Magnetic moments of LuFe6Ga6 (Immm)

The starting structure is Materials Project mp-1104317.

VASP relaxed the atoms and the lattice in PBE, with PBE PAW potentials (Fe_pv, Ga_d, Lu_3), a 520 eV cutoff, Gaussian smearing of 0.1 eV and 6×6×6 k-points along the computed cell's own vectors. The spins are collinear and spin–orbit coupling is left out, so no moment has an orbital part. An atom's moment is the part within a sphere round it, so the atoms' moments needn't add up to the cell's. In a test, such moments on V to Ni lay typically 0.2 to 0.4 μB from measured ordered moments. In a test, a search of spin orders like the one below ended with antiparallel spins for three in four known antiferromagnets, and with parallel ones for seven in eight ferromagnets.

Computing times, on virtual CPUs of a shared server
Method | k-points | Work | Runs | Total CPU time
PBE (VASP) | 6×6×6 | 1 cell of 13 atoms, relaxed | 6 | 5.9 h
A total includes any relaxation, mostly from another method's geometry, and further runs for band edges, spin states, other properties or references, whose cells and meshes can differ.

The PBE formation energy is against the pure elements, each relaxed by the same method, and has no fitted corrections. In a test on known compounds, such values lay typically 0.05 eV per atom from measured enthalpies, and over 0.18 in one case of ten. It doesn't show whether the crystal is stable against other compounds.

The crystal is orthorhombic, Immm (No. 71), with a = 5.012 Å, b = 8.463 Å, c = 8.630 Å. These and the sites are of the conventional cell, and the computed one has 13 atoms.

Element | Site | Position | Spin moment in PBE (μB)
Fe | 4h | 1/2, 0.2429, 0 | 1.95
Fe | 8k | 1/4, 1/4, 1/4 | 1.91
Ga | 4g | 0, 0.3311, 0 | −0.05
Ga | 4i | 0, 0, 0.3431 | −0.06
Ga | 4j | 1/2, 0, 0.1810 | −0.07
Lu | 2a | 0, 0, 0 | −0.19

Net spin moment of the 13-atom cell: PBE gives 10.83 μB
Formation energy: PBE gives −0.313 eV/atom
Volume: PBE gives 14.08 Å³ per atom

In PBE the state given has parallel spins, and no gap or one of under 0.1 eV. Its spins started with sizes of 3 μB on Fe. The crystal was first relaxed from a start with parallel spins, and two other patterns of signs were then tried at that geometry. The first state is the one given. The nearest other had antiparallel spins that cancel, and lay 24 meV per atom of Fe above it. An order that wasn't tried may lie lower. The relaxation kept the symmetry of the atoms and their starting spins. Any distortions of under 0.02 Å were then averaged out.